Ga2AlPAs2 (Cm)

The starting structure is that of GaAs (F-43m), with 1/3 of the Ga replaced by Al and 1/3 of the As replaced by P in one ordered arrangement.

Method
Structure relaxed by PBEsol in the program VASP. Also run on that structure: the hybrid HSE06@PBE (GPAW) and SCAN (GPAW). Relaxed separately: the machine-learned potential PET-OMAD-S.

Computing times, on virtual CPUs of a shared server
Method | k-points | One run
PBEsol (VASP) | 7×7×5 | not given
SCAN (GPAW) | 7×7×5 | 7.6 min on 2 CPUs
HSE06@PBE (GPAW) | 4×4×3 | 2.5 min on 2 CPUs
PET-OMAD-S | n/a | under 1 s on 1 CPU
One run is the wall time to compute the 6-atom cell from scratch, at fixed geometry with those k-points, plus any analysis of its bands, orbitals and charges, which differs between methods.

The formation energy's elemental references include orthorhombic P.

Structure
{"space_group": "Cm (No. 8)", "abc_angstrom": [13.116, 3.956, 5.592], "angles": [90, 115.22, 90], "sites": [["Al", "2a", 0.3287, 0, 0.3339], ["P", "2a", 0.1663, 0, 0.4179], ["Ga", "2a", 0.0049, 0, 0.0107], ["Ga", "2a", 0.6665, 0, 0.6554], ["As", "2a", 0.5008, 0, 0.7507], ["As", "2a", 0.8327, 0, 0.0813]]}

Al has 3 As at 2.44 to 2.46 and 1 P at 2.37 Å.

Properties
Property | Method and value
Band gap (eV) | PBEsol gives 1.26, HSE06@PBE gives 2.08, SCAN gives 1.72
Formation energy (eV/atom) | PBEsol gives −0.381, PET-OMAD-S gives −0.379
Volume per atom (Å³) | PBEsol gives 21.87, PET-OMAD-S gives 21.88
Bulk modulus (GPa) | PET-OMAD-S gives 70
Harmonic-mean electron mass (m_e) | PBEsol gives 0.086
Harmonic-mean hole mass (m_e) | PBEsol gives 0.18

In PBEsol the gap is direct; the valence edge is mainly As p; the conduction edge is mainly Ga s, As s and P s.

Stability
At 0 K, PET-OMAD-S finds no imaginary vibration in a supercell of 48 atoms.